Crystal record: BaLiBiTe3 (P21/m)

This crystal was derived from BaAgBiTe3 (P21/m) by replacing Ag by Li.

How was it computed?
We optimised the atoms and lattice with plane-wave r2SCAN in VASP, keeping the symmetry. We then ran the hybrid HSE06 (VASP) on the result. For comparison we relaxed it with PBEsol (VASP).

Computing times, on virtual CPUs of a shared AMD EPYC server
Method | k-points | One run
r2SCAN (VASP) | 3×6×3 | not given
r2SCAN (GPAW) | 3×6×3 | 13 min on 8 CPUs
PBEsol (VASP) | 3×6×3 | not given
HSE06 (VASP) | 2×3×2 | not given
One run is the wall time to compute the 12-atom cell from scratch, at fixed geometry with those k-points, plus any analysis of its bands, orbitals and charges, which differs between methods.

Spin-orbit coupling is left out of the properties listed below, though the crystal holds Bi and Te.

Where are the atoms?
data_BaLiBiTe3
_symmetry_space_group_name_H-M 'P21/m'
_symmetry_Int_Tables_number 11
_cell_length_a 9.483
_cell_length_b 4.588
_cell_length_c 10.025
_cell_angle_alpha 90
_cell_angle_beta 104.81
_cell_angle_gamma 90
loop_
_atom_site_label
_atom_site_fract_x
_atom_site_fract_y
_atom_site_fract_z
Li1 0.0855 0.75 0.0912
Te1 0.107 0.75 0.3773
Te2 0.4468 0.25 0.6669
Te3 0.2155 0.25 0.0193
Ba1 0.8045 0.25 0.2506
Bi1 0.3261 0.25 0.3453

What does the calculation predict?
Property | Method and value
Band gap (eV) | r2SCAN gives 1.48, HSE06 gives 1.74, PBEsol gives 1.14
Formation energy (eV/atom) | r2SCAN gives −1.098, PBEsol gives −0.926
Volume per atom (Å³) | r2SCAN gives 35.14, PBEsol gives 33.45
Harmonic-mean electron mass (m_e) | r2SCAN gives 0.242, PBEsol gives 0.202
Harmonic-mean hole mass (m_e) | r2SCAN gives 0.75, PBEsol gives 0.64

In r2SCAN the gap is nearly direct; the valence edge is mainly Te p; the conduction edge is mainly Bi p.

What is known of its stability?
At 0 K, the machine-learned potential PET-MAD-S 1.6 finds no imaginary vibration in a supercell of 24 atoms.